Cubic CuSrH3 from first principles

This crystal was derived from LiBaH3 (Pm-3m) by replacing Ba by Sr, then replacing Li by Cu.

How was it computed?
The geometry is from PBEsol (VASP, 520 eV cutoff) under symmetry constraints. Values from the machine-learned potential PET-OMat-S follow a separate relaxation.

Computing times, on virtual CPUs of a shared server
Method | k-points | One run
PBEsol (VASP) | 10×10×10 | not given
SCAN (GPAW) | 10×10×10 | 78 s on 2 CPUs
PET-OMat-S | n/a | under 1 s on 1 CPU
One run is the wall time to compute the 5-atom cell from scratch, at fixed geometry with those k-points, plus any analysis of its bands, orbitals and charges, which differs between methods.

The density of states is a broadened average over interpolated bands, and can be 20% or more from the value at the Fermi level itself.

What does the calculation predict?
Formation energy (eV/atom): PBEsol gives −0.380, PET-OMat-S gives −0.320
Volume per atom (Å³): PBEsol gives 10.19, PET-OMat-S gives 10.65
Bulk modulus (GPa): PET-OMat-S gives 66
Density of states at E_F (states/eV per atom): PBEsol gives 0.05
Highest phonon at Γ (cm⁻¹): PBEsol gives 1022, PET-OMat-S gives 976

It has no band gap in PBEsol.

What is known of its stability?
At 0 K, PBEsol finds no imaginary vibration at the zone centre.

Where are the atoms?
The crystal is cubic (Pm-3m). Its primitive cell in POSCAR format:
CuSrH3
1.0
3.7069 0 0
0 3.7069 0
0 0 3.7069
H Cu Sr
3 1 1
Direct
0.5 0 0.5
0.5 0.5 0
0 0.5 0.5
0.5 0.5 0.5
0 0 0